Crystal record: HfNb5B4 (P4/m)

HfNb5B4 was built from Nb3B2 (P4/mbm) by replacing 16.7% of the Nb by Hf in an ordered pattern.

Structure relaxed by r2SCAN in our DFT code. Relaxed separately: the hybrid HSE06 (our DFT code), PBEsol (VASP) and the machine-learned potential PET-OMat-S.

Computing times, on virtual CPUs of a shared AMD EPYC server
Method | k-points | One run
r2SCAN (our DFT code) | 5×5×9 | 41 s on 1 CPU
r2SCAN (VASP) | 5×5×9 | not given
PBEsol (VASP) | 5×5×9 | not given
SCAN (VASP) | 5×5×9 | not given
mBEEF (VASP) | 5×5×9 | not given
HSE06 (our DFT code) | 5×5×9 | 55 s on 4 CPUs
HISS (our DFT code) | 5×5×9 | 50 s on 4 CPUs
PET-OMat-S | n/a | under 1 s on 1 CPU
One run is the wall time to compute the 10-atom cell from scratch, at fixed geometry with those k-points, plus any analysis of its bands, orbitals and charges, which differs between methods.

HSE06 tends to make a metal's bands too wide and its moments too large, so a GGA is often nearer to measurement. The density of states is a broadened average over interpolated bands, and can be 20% or more from the value at the Fermi level itself.

The crystal is tetragonal (P4/m). Its primitive cell in extended XYZ format, in Å:
10
Lattice="6.2504 0 0 0 6.2504 0 0 0 3.3128" pbc="T T T"
B 2.475 5.601 0
B 3.776 0.649 0
B 0.649 2.475 0
B 5.601 3.776 0
Hf 0 0 0
Nb 3.125 3.125 0
Nb 1.129 4.207 1.656
Nb 5.121 2.044 1.656
Nb 2.044 1.129 1.656
Nb 4.207 5.121 1.656

Property | r2SCAN | HSE06 | PBEsol | PET-OMat-S
Formation energy (eV/atom) | −0.662 | −0.709 | −0.660 | −0.583
Volume per atom (Å³) | 12.94 | 12.82 | 12.65 | 13.10
Bulk modulus (GPa) | n/a | n/a | n/a | 227
Density of states within 0.4 eV of E_F (states/eV per atom) | 0.40 | 0.33 | 0.41 | n/a

It has no band gap in r2SCAN, and the states at the Fermi level are mainly Nb d. It has none in HSE06 or HISS either.

At 0 K, PET-OMat-S finds no imaginary vibration in a supercell of 20 atoms. Its r2SCAN energy of mixing from Nb3B2 and Hf3B2 in the P4/mbm structure is +14 meV/atom.